Relaxed structures: TaW3S3Se5

One point defect at a time was put into TaW3S3Se5: W vacancy (next to 3 S and 3 Se); Ta-on-W antisite (next to 6 Se); H interstitial. The perfect cell has 36 atoms. Its lattice was held, and the atoms relaxed.

A neutral W vacancy (next to 3 S and 3 Se) in TaW3S3Se5 (P3m1), 36-atom cell, relaxed in r2SCAN+D3(BJ) (VASP):
{"group": "P31m", "cell": {"a": 5.691, "c": 25.525}, "sites": [["S", "1a", 0, 0, 0.0668], ["S", "1a", 0, 0, 0.1863], ["S", "2b", "1/3", "2/3", 0.0668], ["S", "2b", "1/3", "2/3", 0.186], ["S", "3c", 0, 0.6592, 0.4354], ["Se", "1a", 0, 0, 0.5553], ["Se", "1a", 0, 0, 0.686], ["Se", "2b", "1/3", "2/3", 0.5551], ["Se", "2b", "1/3", "2/3", 0.6861], ["Se", "3c", 0, 0.6458, 0.3122], ["Se", "3c", 0, 0.6666, 0.81], ["Se", "3c", 0, 0.6667, 0.9445], ["Ta", "1a", 0, 0, 0.8772], ["Ta", "2b", "1/3", "2/3", 0.8772], ["W", "2b", "1/3", "2/3", 0.3818], ["W", "3c", 0, 0.6663, 0.6206], ["W", "3c", 0, 0.6666, 0.1264]]}

A neutral W vacancy (next to 3 S and 3 Se) in TaW3S3Se5 (P3m1), 36-atom cell, relaxed in rev-vdW-DF2 (VASP):
{"group": "P31m", "cell": {"a": 5.692, "c": 25.546}, "sites": [["S", "1a", 0, 0, 0.0666], ["S", "1a", 0, 0, 0.1871], ["S", "2b", "1/3", "2/3", 0.0665], ["S", "2b", "1/3", "2/3", 0.1869], ["S", "3c", 0, 0.6607, 0.436], ["Se", "1a", 0, 0, 0.5541], ["Se", "1a", 0, 0, 0.6865], ["Se", "2b", "1/3", "2/3", 0.5539], ["Se", "2b", "1/3", "2/3", 0.6866], ["Se", "3c", 0, 0.6579, 0.3118], ["Se", "3c", 0, 0.6667, 0.8091], ["Se", "3c", 0, 0.6667, 0.9453], ["Ta", "1a", 0, 0, 0.8772], ["Ta", "2b", "1/3", "2/3", 0.8772], ["W", "2b", "1/3", "2/3", 0.3816], ["W", "3c", 0, 0.6662, 0.6203], ["W", "3c", 0, 0.6664, 0.1267]]}

A neutral Ta-on-W antisite (next to 6 Se) in TaW3S3Se5 (P3m1), 36-atom cell, relaxed in r2SCAN+D3(BJ) (VASP):
{"group": "P31m", "cell": {"a": 5.691, "c": 25.525}, "sites": [["S", "1a", 0, 0, 0.4348], ["S", "2b", "1/3", "2/3", 0.4348], ["S", "3c", 0, 0.3333, 0.1864], ["S", "3c", 0, 0.3333, 0.0671], ["Se", "1a", 0, 0, 0.3099], ["Se", "1a", 0, 0, 0.8106], ["Se", "1a", 0, 0, 0.9454], ["Se", "2b", "1/3", "2/3", 0.3099], ["Se", "2b", "1/3", "2/3", 0.8108], ["Se", "2b", "1/3", "2/3", 0.9452], ["Se", "3c", 0, 0.3381, 0.5558], ["Se", "3c", 0, 0.3382, 0.6878], ["Ta", "1a", 0, 0, 0.6217], ["Ta", "3c", 0, 0.3329, 0.8779], ["W", "1a", 0, 0, 0.1268], ["W", "2b", "1/3", "2/3", 0.1268], ["W", "2b", "1/3", "2/3", 0.6217], ["W", "3c", 0, 0.3333, 0.3758]]}

A neutral Ta-on-W antisite (next to 6 Se) in TaW3S3Se5 (P3m1), 36-atom cell, relaxed in rev-vdW-DF2 (VASP):
{"group": "P31m", "cell": {"a": 5.692, "c": 25.546}, "sites": [["S", "1a", 0, 0, 0.4353], ["S", "2b", "1/3", "2/3", 0.4353], ["S", "3c", 0, 0.3333, 0.0666], ["S", "3c", 0, 0.3333, 0.1871], ["Se", "1a", 0, 0, 0.309], ["Se", "1a", 0, 0, 0.8099], ["Se", "1a", 0, 0, 0.9462], ["Se", "2b", "1/3", "2/3", 0.309], ["Se", "2b", "1/3", "2/3", 0.81], ["Se", "2b", "1/3", "2/3", 0.9462], ["Se", "3c", 0, 0.338, 0.555], ["Se", "3c", 0, 0.338, 0.6887], ["Ta", "1a", 0, 0, 0.6218], ["Ta", "3c", 0, 0.3333, 0.8779], ["W", "1a", 0, 0, 0.1269], ["W", "2b", "1/3", "2/3", 0.1269], ["W", "2b", "1/3", "2/3", 0.6218], ["W", "3c", 0, 0.3333, 0.3757]]}

A neutral H interstitial in TaW3S3Se5 (P3m1), 36-atom cell, relaxed in r2SCAN+D3(BJ) (VASP):
{"group": "P31m", "cell": {"a": 5.691, "c": 25.525}, "sites": [["H", "1a", 0, 0, 0.8782], ["S", "3c", 0, 0.3333, 0.4345], ["S", "3c", 0, 0.6667, 0.1867], ["S", "3c", 0, 0.6669, 0.0674], ["Se", "3c", 0, 0.3333, 0.3095], ["Se", "3c", 0, 0.3384, 0.9461], ["Se", "3c", 0, 0.3385, 0.8103], ["Se", "3c", 0, 0.6667, 0.5563], ["Se", "3c", 0, 0.6669, 0.6871], ["Ta", "3c", 0, 0.6724, 0.8781], ["W", "3c", 0, 0.3333, 0.6217], ["W", "3c", 0, 0.3334, 0.127], ["W", "3c", 0, 0.6667, 0.3754]]}

A neutral H interstitial in TaW3S3Se5 (P3m1), 36-atom cell, relaxed in rev-vdW-DF2 (VASP):
{"group": "P31m", "cell": {"a": 5.692, "c": 25.546}, "sites": [["H", "1a", 0, 0, 0.8783], ["S", "3c", 0, 0.3333, 0.435], ["S", "3c", 0, 0.6667, 0.1873], ["S", "3c", 0, 0.6669, 0.0668], ["Se", "3c", 0, 0.3333, 0.3086], ["Se", "3c", 0, 0.3376, 0.947], ["Se", "3c", 0, 0.3378, 0.8095], ["Se", "3c", 0, 0.6667, 0.5555], ["Se", "3c", 0, 0.6669, 0.688], ["Ta", "3c", 0, 0.671, 0.8782], ["W", "3c", 0, 0.3333, 0.6217], ["W", "3c", 0, 0.3334, 0.1271], ["W", "3c", 0, 0.6667, 0.3753]]}
